Relaxed structures: OsAl2

Biaxial strain was applied to OsAl2 in the (110) plane. Positive strain is tensile. The atoms and the rest of the lattice relaxed, so that the only stress is the imposed one.

OsAl2 (I4/mmm), -1% biaxial strain in the (110) plane, relaxed in PBEsol (Quantum ESPRESSO):
{"group": "Fmmm", "cell": {"a": 4.418, "b": 4.485, "c": 8.205}, "sites": [["Al", "8i", 0, 0, 0.3377], ["Os", "4a", 0, 0, 0]]}

OsAl2 (I4/mmm), -1% biaxial strain in the (110) plane, relaxed in LDA (GPAW):
{"group": "Fmmm", "cell": {"a": 4.389, "b": 4.455, "c": 8.156}, "sites": [["Al", "8i", 0, 0, 0.3378], ["Os", "4a", 0, 0, 0]]}

OsAl2 (I4/mmm), -0.5% biaxial strain in the (110) plane, relaxed in PBEsol (Quantum ESPRESSO):
{"group": "Fmmm", "cell": {"a": 4.441, "b": 4.474, "c": 8.247}, "sites": [["Al", "8i", 0, 0, 0.338], ["Os", "4a", 0, 0, 0]]}

OsAl2 (I4/mmm), -0.5% biaxial strain in the (110) plane, relaxed in LDA (GPAW):
{"group": "Fmmm", "cell": {"a": 4.411, "b": 4.444, "c": 8.197}, "sites": [["Al", "8i", 0, 0, 0.3381], ["Os", "4a", 0, 0, 0]]}

OsAl2 (I4/mmm), +0.5% biaxial strain in the (110) plane, relaxed in PBEsol (Quantum ESPRESSO):
{"group": "Fmmm", "cell": {"a": 4.452, "b": 4.485, "c": 8.329}, "sites": [["Al", "8i", 0, 0, 0.3387], ["Os", "4a", 0, 0, 0]]}

OsAl2 (I4/mmm), +0.5% biaxial strain in the (110) plane, relaxed in LDA (GPAW):
{"group": "Fmmm", "cell": {"a": 4.422, "b": 4.455, "c": 8.28}, "sites": [["Al", "8i", 0, 0, 0.3388], ["Os", "4a", 0, 0, 0]]}

OsAl2 (I4/mmm), +1% biaxial strain in the (110) plane, relaxed in PBEsol (Quantum ESPRESSO):
{"group": "Fmmm", "cell": {"a": 4.441, "b": 4.508, "c": 8.371}, "sites": [["Al", "8i", 0, 0, 0.339], ["Os", "4a", 0, 0, 0]]}

OsAl2 (I4/mmm), +1% biaxial strain in the (110) plane, relaxed in LDA (GPAW):
{"group": "Fmmm", "cell": {"a": 4.411, "b": 4.477, "c": 8.321}, "sites": [["Al", "8i", 0, 0, 0.3391], ["Os", "4a", 0, 0, 0]]}

OsAl2 (I4/mmm), +1% biaxial strain in the (110) plane, other dimensions held, relaxed in PBEsol (Quantum ESPRESSO):
{"group": "Fmmm", "cell": {"a": 4.463, "b": 4.508, "c": 8.371}, "sites": [["Al", "8i", 0, 0, 0.339], ["Os", "4a", 0, 0, 0]]}

OsAl2 (I4/mmm), +1% biaxial strain in the (110) plane, other dimensions held, relaxed in LDA (GPAW):
{"group": "Fmmm", "cell": {"a": 4.433, "b": 4.477, "c": 8.321}, "sites": [["Al", "8i", 0, 0, 0.3391], ["Os", "4a", 0, 0, 0]]}
